Crystal record: Ga5AlSb6 (C222)

The starting structure is that of GaSb (F-43m), with 1/6 of the Ga replaced by Al in one ordered arrangement.

PBE: plane-wave DFT (VASP), gave the structure
PET-MAD-S 1.6: machine-learned potential, relaxed for itself

Computing times, on virtual CPUs of a shared server
Method | k-points | One run
PBE (VASP) | 5×5×4 | 2.5 min on 8 CPUs
PET-MAD-S 1.6 | n/a | under 1 s on 1 CPU
One run is the wall time to compute the 12-atom cell from scratch, at fixed geometry with those k-points, plus any analysis of its bands, orbitals and charges, which differs between methods.

Method | Formation energy (eV/atom) | Volume per atom (Å³) | Bulk modulus (GPa)
PBE | −0.163 | 30.07 | n/a
PET-MAD-S 1.6 | −0.238 | 29.02 | 49

It has no band gap in PBE.

At 0 K, PET-MAD-S 1.6 finds no imaginary vibration in a supercell of 24 atoms.

The crystal is orthorhombic (C222). Its primitive cell in extended XYZ format, in Å:
12
Lattice="-7.8644 -5.9001 0 9.8316 0 0 0 0 6.2213" pbc="T T T"
Al 0.984 -2.95 0
Ga -4.914 -4.916 0
Ga 3.937 -1.965 3.111
Ga -1.97 -3.935 3.111
Ga 0 0 3.111
Ga 6.881 -0.984 0
Sb 1.968 -0.981 1.558
Sb 2.953 -3.935 4.663
Sb -0.001 -4.919 1.558
Sb 4.916 0 4.669
Sb -0.986 -1.966 4.663
Sb -3.932 -2.95 1.552

Al has 4 Sb at 2.70 Å; Ga has 4 Sb at 2.69 Å.